Relaxed structures: ScRh4Ga3

One point defect at a time was put into ScRh4Ga3: Rh vacancy (next to 4 Ga and 4 Sc); Rh vacancy (next to 6 Ga, 6 Rh and 2 Sc); C interstitial. The perfect cell has 32 atoms. Its lattice was held, and the atoms relaxed.

A neutral Rh vacancy (next to 4 Ga and 4 Sc) in ScRh4Ga3 (Pmmm), 32-atom cell, relaxed in r2SCAN:
{"group": "Fmmm", "cell": {"a": 8.463, "b": 12.683, "c": 16.896}, "sites": [["Ga", "16k", 0.25, 0.1262, 0.25], ["Ga", "16m", 0, 0.1235, 0.1233], ["Ga", "16m", 0, 0.1241, 0.3757], ["Rh", "4b", 0, 0, 0.5], ["Rh", "8c", 0, 0.25, 0.25], ["Rh", "8h", 0, 0.2449, 0.5], ["Rh", "8i", 0, 0, 0.2466], ["Rh", "16j", 0.25, 0.25, 0.1295], ["Rh", "16n", 0.2485, 0, 0.3689], ["Sc", "16o", 0.2399, 0.1219, 0]]}

A neutral Rh vacancy (next to 4 Ga and 4 Sc) in ScRh4Ga3 (Pmmm), 32-atom cell, relaxed in PBEsol:
{"group": "Fmmm", "cell": {"a": 8.415, "b": 12.663, "c": 16.801}, "sites": [["Ga", "16k", 0.25, 0.1264, 0.25], ["Ga", "16m", 0, 0.1236, 0.123], ["Ga", "16m", 0, 0.1242, 0.3758], ["Rh", "4b", 0, 0, 0.5], ["Rh", "8c", 0, 0.25, 0.25], ["Rh", "8h", 0, 0.2447, 0.5], ["Rh", "8i", 0, 0, 0.2466], ["Rh", "16j", 0.25, 0.25, 0.129], ["Rh", "16n", 0.2485, 0, 0.3689], ["Sc", "16o", 0.2398, 0.1218, 0]]}

A neutral Rh vacancy (next to 6 Ga, 6 Rh and 2 Sc) in ScRh4Ga3 (Pmmm), 32-atom cell, relaxed in r2SCAN:
{"group": "Fmm2", "cell": {"a": 8.463, "b": 12.683, "c": 16.896}, "sites": [["Ga", "8c", 0, 0.1196, 0.631], ["Ga", "8c", 0, 0.1249, 0.1242], ["Ga", "16e", 0.2477, 0.122, 0.7493], ["Ga", "16e", 0.2493, 0.1257, 0.5003], ["Rh", "4a", 0, 0, 0.0016], ["Rh", "4a", 0, 0, 0.2453], ["Rh", "4a", 0, 0, 0.5082], ["Rh", "8b", 0.25, 0.25, 0.1257], ["Rh", "8b", 0.25, 0.25, 0.3739], ["Rh", "8c", 0, 0.249, 0.2446], ["Rh", "8c", 0, 0.2492, 0.0048], ["Rh", "8d", 0.2468, 0, 0.1242], ["Rh", "8d", 0.2486, 0, 0.3755], ["Sc", "8c", 0, 0.1229, 0.8714], ["Sc", "8c", 0, 0.1254, 0.3754]]}

A neutral Rh vacancy (next to 6 Ga, 6 Rh and 2 Sc) in ScRh4Ga3 (Pmmm), 32-atom cell, relaxed in PBEsol:
{"group": "Fmm2", "cell": {"a": 8.415, "b": 12.663, "c": 16.801}, "sites": [["Ga", "8c", 0, 0.12, 0.6308], ["Ga", "8c", 0, 0.125, 0.1243], ["Ga", "16e", 0.2474, 0.122, 0.7496], ["Ga", "16e", 0.2493, 0.1258, 0.5], ["Rh", "4a", 0, 0, 0.0016], ["Rh", "4a", 0, 0, 0.2454], ["Rh", "4a", 0, 0, 0.508], ["Rh", "8b", 0.25, 0.25, 0.1258], ["Rh", "8b", 0.25, 0.25, 0.3738], ["Rh", "8c", 0, 0.2489, 0.2449], ["Rh", "8c", 0, 0.2491, 0.0046], ["Rh", "8d", 0.2469, 0, 0.124], ["Rh", "8d", 0.2483, 0, 0.3756], ["Sc", "8c", 0, 0.1229, 0.8715], ["Sc", "8c", 0, 0.1254, 0.3754]]}

A neutral C interstitial in ScRh4Ga3 (Pmmm), 32-atom cell, relaxed in r2SCAN:
33
Lattice="-6.3414 4.2316 0 6.3414 4.2316 0 0 4.2316 -8.4478" pbc="T T T"
Sc 0.059 8.421 -8.386
Sc 3.112 8.421 -8.386
C 1.585 7.098 -6.939
Rh 1.585 4.259 -6.36
Ga -0.179 6.315 -6.358
Ga 3.35 6.315 -6.358
Ga -3.132 6.469 -6.361
Ga -0.039 10.7 -6.361
Rh -1.581 4.263 -6.259
Rh -1.59 8.495 -6.259
Rh 1.585 8.866 -6.083
Rh 1.585 6.425 -4.398
Ga 0.037 4.307 -4.251
Ga 3.134 4.307 -4.251
Ga -3.103 4.273 -4.2
Rh -1.596 6.377 -4.23
Rh 4.767 6.377 -4.23
Rh -4.756 6.531 -4.152
Ga -0.068 8.505 -4.2
Rh 1.585 8.419 -2.305
Ga -0.024 2.114 -2.178
Rh -1.504 4.229 -2.206
Rh 4.675 4.229 -2.206
Rh 1.585 4.323 -2.169
Ga -3.147 6.346 -2.178
Ga 0.019 6.354 -2.166
Ga 3.151 6.354 -2.166
Rh 1.585 1.948 -0.265
Rh -1.603 2.085 -0.058
Sc -3.132 4.19 -0.101
Rh -1.567 6.317 -0.058
Sc -0.038 8.421 -0.101
Rh 1.585 6.372 -0.019

A neutral C interstitial in ScRh4Ga3 (Pmmm), 32-atom cell, relaxed in PBEsol:
33
Lattice="-6.3317 4.2073 0 6.3317 4.2073 0 0 4.2073 -8.4003" pbc="T T T"
Sc 0.061 8.372 -8.341
Sc 3.105 8.372 -8.341
C 1.583 7.063 -6.895
Rh 1.583 4.236 -6.324
Ga -0.181 6.272 -6.327
Ga 3.347 6.272 -6.327
Ga -3.125 6.435 -6.329
Ga -0.041 10.642 -6.329
Rh -1.588 4.238 -6.227
Rh -1.578 8.446 -6.227
Rh 1.583 8.819 -6.058
Rh 1.583 6.397 -4.39
Ga -3.103 4.249 -4.177
Ga 0.036 4.282 -4.228
Ga 3.13 4.282 -4.228
Rh -1.595 6.342 -4.204
Rh 4.761 6.342 -4.204
Ga -0.063 8.457 -4.177
Rh -4.749 6.486 -4.127
Rh 1.583 8.371 -2.284
Ga -0.022 2.101 -2.159
Rh -1.501 4.206 -2.191
Rh 4.667 4.206 -2.191
Rh 1.583 4.296 -2.157
Ga -3.143 6.309 -2.159
Ga 0.02 6.32 -2.151
Ga 3.146 6.32 -2.151
Rh 1.583 1.932 -0.249
Rh -1.601 2.072 -0.06
Sc -3.125 4.165 -0.098
Rh -1.564 6.28 -0.06
Sc -0.041 8.372 -0.098
Rh 1.583 6.336 -0.019
